Relaxed structures: Rh

In pure Rh, a fraction x of the Rh atoms was replaced by Cu. Every composition used one cell of 4 atoms, and the atoms and the lattice relaxed.

Rh (Fm-3m), relaxed in MS2 (GPAW):
{"group": "Fm-3m", "cell": {"a": 3.796}, "sites": [["Rh", "4a", 0, 0, 0]]}

CuRh3 (Pm-3m), relaxed in PBE (GPAW):
{"group": "Pm-3m", "cell": {"a": 3.806}, "sites": [["Cu", "1a", 0, 0, 0], ["Rh", "3c", 0, 0.5, 0.5]]}

CuRh (P4/mmm), relaxed in PBEsol (VASP):
{"group": "P4/mmm", "cell": {"a": 2.63, "c": 3.647}, "sites": [["Cu", "1a", 0, 0, 0], ["Rh", "1d", 0.5, 0.5, 0.5]]}

CuRh (P4/mmm), relaxed in PBE (GPAW):
{"group": "P4/mmm", "cell": {"a": 2.671, "c": 3.734}, "sites": [["Cu", "1a", 0, 0, 0], ["Rh", "1d", 0.5, 0.5, 0.5]]}

CuRh (P4/mmm), relaxed in MS2 (GPAW):
{"group": "P4/mmm", "cell": {"a": 2.676, "c": 3.543}, "sites": [["Cu", "1a", 0, 0, 0], ["Rh", "1d", 0.5, 0.5, 0.5]]}

Cu3Rh (Pm-3m), relaxed in PBE (GPAW):
{"group": "Pm-3m", "cell": {"a": 3.704}, "sites": [["Cu", "3d", 0, 0, 0.5], ["Rh", "1b", 0.5, 0.5, 0.5]]}

Cu (Fm-3m), relaxed in MS2 (GPAW):
{"group": "Fm-3m", "cell": {"a": 3.565}, "sites": [["Cu", "4a", 0, 0, 0]]}
